Relaxed structures: Ir2GaB

In Ir2GaB, every Ga atom was replaced by Al or In. Each began in the structure of Ir2GaB, and the atoms and the lattice relaxed within its symmetry.

Ir2GaB (Cmcm), unstable to distortion according to a learned potential, relaxed in PBEsol (VASP):
{"group": "Cmcm", "cell": {"a": 2.849, "b": 12.308, "c": 5.615}, "sites": [["B", "4c", 0, 0.2824, 0.25], ["Ga", "4c", 0, 0.4971, 0.75], ["Ir", "8f", 0, 0.1464, 0.5002]]}

Ir2AlB (Cmcm), relaxed in PBEsol (VASP):
{"group": "Cmcm", "cell": {"a": 2.853, "b": 12.117, "c": 5.608}, "sites": [["Al", "4c", 0, 0.5, 0.25], ["B", "4c", 0, 0.2851, 0.25], ["Ir", "8f", 0, 0.1444, 0.0019]]}

Ir2InB (Cmcm), relaxed in PBEsol (VASP):
{"group": "Cmcm", "cell": {"a": 2.896, "b": 13.085, "c": 5.746}, "sites": [["B", "4c", 0, 0.281, 0.25], ["In", "4c", 0, 0.4961, 0.75], ["Ir", "8f", 0, 0.1563, 0.5023]]}

Ir2AlB (Cmcm), held on the lattice of Ir2GaB, relaxed in r2SCAN (VASP):
{"group": "Cmcm", "cell": {"a": 2.868, "b": 12.315, "c": 5.634}, "sites": [["Al", "4c", 0, 0.4997, 0.25], ["B", "4c", 0, 0.2852, 0.25], ["Ir", "8f", 0, 0.1447, 0.0014]]}

Ir2AlB (Cmcm), held on the lattice of Ir2GaB, relaxed in PBEsol (VASP):
{"group": "Cmcm", "cell": {"a": 2.849, "b": 12.308, "c": 5.615}, "sites": [["Al", "4c", 0, 0.4999, 0.25], ["B", "4c", 0, 0.2847, 0.25], ["Ir", "8f", 0, 0.1452, 0.0018]]}
